Relaxed structures: MgCu5Ga2

One point defect at a time was put into MgCu5Ga2: Cu vacancy (14-fold site); Cu-on-Ga antisite (8-fold site); O interstitial. The perfect cell has 32 atoms. Its lattice was held, and the atoms relaxed.

MgCu5Ga2 (P4/mmm), relaxed in r2SCAN:
{"group": "P4/mmm", "cell": {"a": 4.168, "c": 5.97}, "sites": [["Cu", "1d", 0.5, 0.5, 0.5], ["Cu", "4i", 0, 0.5, 0.2652], ["Ga", "1b", 0, 0, 0.5], ["Ga", "1c", 0.5, 0.5, 0], ["Mg", "1a", 0, 0, 0]]}

MgCu5Ga2 (P4/mmm), relaxed in PBEsol:
{"group": "P4/mmm", "cell": {"a": 4.152, "c": 5.961}, "sites": [["Cu", "1d", 0.5, 0.5, 0.5], ["Cu", "4i", 0, 0.5, 0.2655], ["Ga", "1b", 0, 0, 0.5], ["Ga", "1c", 0.5, 0.5, 0], ["Mg", "1a", 0, 0, 0]]}

A neutral Cu vacancy (14-fold site) in MgCu5Ga2 (P4/mmm), 32-atom cell, relaxed in r2SCAN:
{"group": "Imm2", "cell": {"a": 8.337, "b": 8.337, "c": 11.94}, "sites": [["Cu", "2a", 0, 0, 0.1131], ["Cu", "2a", 0, 0, 0.3877], ["Cu", "2a", 0, 0, 0.6152], ["Cu", "2a", 0, 0, 0.8876], ["Cu", "2b", 0, 0.5, 0.12], ["Cu", "2b", 0, 0.5, 0.6232], ["Cu", "2b", 0, 0.5, 0.8812], ["Cu", "4d", 0, 0.2529, 0.0051], ["Cu", "4d", 0, 0.2681, 0.4873], ["Cu", "8e", 0.2417, 0.2497, 0.6161], ["Cu", "8e", 0.2422, 0.253, 0.8833], ["Ga", "4c", 0.2364, 0.5, 0.4963], ["Ga", "4c", 0.2476, 0.5, 0.0012], ["Ga", "4d", 0, 0.2472, 0.7506], ["Ga", "4d", 0, 0.2481, 0.25], ["Mg", "4c", 0.2391, 0.5, 0.2561], ["Mg", "4c", 0.2457, 0, 0.2492]]}

A neutral Cu vacancy (14-fold site) in MgCu5Ga2 (P4/mmm), 32-atom cell, relaxed in PBEsol:
{"group": "Imm2", "cell": {"a": 8.304, "b": 8.304, "c": 11.923}, "sites": [["Cu", "2a", 0, 0, 0.1211], ["Cu", "2a", 0, 0, 0.6241], ["Cu", "2a", 0, 0, 0.8804], ["Cu", "2b", 0, 0.5, 0.1123], ["Cu", "2b", 0, 0.5, 0.3889], ["Cu", "2b", 0, 0.5, 0.6138], ["Cu", "2b", 0, 0.5, 0.8893], ["Cu", "4d", 0, 0.2295, 0.4855], ["Cu", "4d", 0, 0.2459, 0.0061], ["Cu", "8e", 0.2405, 0.2503, 0.6157], ["Cu", "8e", 0.2407, 0.2467, 0.8835], ["Ga", "4c", 0.2344, 0, 0.4958], ["Ga", "4c", 0.2464, 0, 0.0014], ["Ga", "4d", 0, 0.2516, 0.2506], ["Ga", "4d", 0, 0.2537, 0.7504], ["Mg", "4c", 0.2395, 0, 0.2565], ["Mg", "4c", 0.2448, 0.5, 0.2491]]}

A neutral Cu-on-Ga antisite (8-fold site) in MgCu5Ga2 (P4/mmm), 32-atom cell, relaxed in r2SCAN:
{"group": "I4/mmm", "cell": {"a": 8.337, "c": 11.94}, "sites": [["Cu", "2a", 0, 0, 0], ["Cu", "8h", 0.2489, 0.2489, 0], ["Cu", "16n", 0, 0.2486, 0.1156], ["Cu", "16n", 0, 0.2489, 0.3828], ["Ga", "2b", 0, 0, 0.5], ["Ga", "4c", 0, 0.5, 0], ["Ga", "8f", 0.25, 0.25, 0.25], ["Mg", "4d", 0, 0.5, 0.25], ["Mg", "4e", 0, 0, 0.2468]]}

A neutral Cu-on-Ga antisite (8-fold site) in MgCu5Ga2 (P4/mmm), 32-atom cell, relaxed in PBEsol:
{"group": "I4/mmm", "cell": {"a": 8.304, "c": 11.923}, "sites": [["Cu", "2a", 0, 0, 0], ["Cu", "8h", 0.2489, 0.2489, 0], ["Cu", "16n", 0, 0.2487, 0.1153], ["Cu", "16n", 0, 0.2488, 0.3829], ["Ga", "2b", 0, 0, 0.5], ["Ga", "4c", 0, 0.5, 0], ["Ga", "8f", 0.25, 0.25, 0.25], ["Mg", "4d", 0, 0.5, 0.25], ["Mg", "4e", 0, 0, 0.2464]]}

A neutral O interstitial in MgCu5Ga2 (P4/mmm), 32-atom cell, relaxed in r2SCAN:
{"group": "Imm2", "cell": {"a": 8.337, "b": 11.94, "c": 8.337}, "sites": [["Cu", "4d", 0, 0.1189, 0.2235], ["Cu", "4d", 0, 0.1323, 0.7341], ["Cu", "4d", 0, 0.2325, 0.4662], ["Cu", "4d", 0, 0.2461, 0.9791], ["Cu", "4d", 0, 0.3446, 0.7003], ["Cu", "4d", 0, 0.3555, 0.233], ["Cu", "8e", 0.2443, 0.3672, 0.5121], ["Cu", "8e", 0.2486, 0.3634, 0.0268], ["Ga", "2a", 0, 0, 0.4929], ["Ga", "2a", 0, 0, 0.9853], ["Ga", "2b", 0, 0.5, 0.0326], ["Ga", "2b", 0, 0.5, 0.4751], ["Ga", "8e", 0.2469, 0.2441, 0.2701], ["Mg", "4c", 0.2333, 0.5, 0.7656], ["Mg", "4c", 0.2498, 0.5, 0.2602], ["O", "2b", 0, 0.5, 0.8045]]}

A neutral O interstitial in MgCu5Ga2 (P4/mmm), 32-atom cell, relaxed in PBEsol:
{"group": "Imm2", "cell": {"a": 8.304, "b": 11.923, "c": 8.304}, "sites": [["Cu", "4d", 0, 0.1199, 0.2209], ["Cu", "4d", 0, 0.1327, 0.7335], ["Cu", "4d", 0, 0.2313, 0.466], ["Cu", "4d", 0, 0.2479, 0.9778], ["Cu", "4d", 0, 0.3449, 0.6999], ["Cu", "4d", 0, 0.3556, 0.2339], ["Cu", "8e", 0.2447, 0.3659, 0.5127], ["Cu", "8e", 0.248, 0.3643, 0.0275], ["Ga", "2a", 0, 0, 0.4921], ["Ga", "2a", 0, 0, 0.984], ["Ga", "2b", 0, 0.5, 0.0324], ["Ga", "2b", 0, 0.5, 0.4767], ["Ga", "8e", 0.2469, 0.244, 0.2709], ["Mg", "4c", 0.235, 0.5, 0.7652], ["Mg", "4c", 0.2497, 0.5, 0.2619], ["O", "2b", 0, 0.5, 0.802]]}
